Crystal record: TaNi6In (P4/mmm)

The starting structure is a calculated one, made by putting other elements into a structure from the Materials Project or the Crystallography Open Database and relaxing it with the learned potential PET-OMat.

Method
Structure relaxed by r2SCAN in a DFT program. Relaxed separately: the hybrid HSE06.

Computing times, on virtual CPUs of a shared AMD EPYC server
Method | k-points | One run
r2SCAN | 11×11×6 | 60 s on 1 CPU
r2SCAN+rVV10 | 11×11×6 | 80 s on 2 CPUs
HSE06 | 9×9×5 | 82 s on 8 CPUs
One run is the wall time to compute the 8-atom cell from scratch, at fixed geometry with those k-points, plus any analysis of its bands, orbitals and charges, which differs between methods.

The properties listed below are for a state with no moment on Ni. The resistivity is only the part that phonons cause in a perfect, ordered crystal, by the Boltzmann equation with harmonic phonons and no thermal expansion. In tests, half of 74 compounds measured 1.1 to 2 times r2SCAN's value, or 1.2 to 2.1 times PBEsol's, in part from their defects. A quarter measured more, carbides often several times as much, and a few about a third less than was computed. Spin-orbit coupling is left out, and can matter with Ta: in tests with Ta, W, Re, Ir and Pt, leaving it out put the resistivity 4 to 36% low. The mean over directions is the inverse of the mean conductivity, and is near a polycrystal's value. HSE06 tends to make a metal's bands too wide and its moments too large, so a GGA is often nearer to measurement.

Properties
Method | Formation energy (eV/atom) | Volume per atom (Å³) | Resistivity from phonons at 300 K (mean over directions), in μΩ cm
r2SCAN | −0.238 | 12.26 | 13.5
HSE06 | −0.224 | 12.25 | n/a

It has no band gap in r2SCAN, and the states at the Fermi level are mainly Ni d. It has none in HSE06 either.

Stability
At 0 K, r2SCAN finds no imaginary vibration in a supercell of 256 atoms.

Structure
{"space_group": "P4/mmm (No. 123)", "abc_angstrom": [3.662, 3.662, 7.314], "angles": [90, 90, 90], "sites": [["Ni", "1c", 0.5, 0.5, 0], ["Ni", "1d", 0.5, 0.5, 0.5], ["Ni", "4i", 0, 0.5, 0.2403], ["In", "1b", 0, 0, 0.5], ["Ta", "1a", 0, 0, 0]]}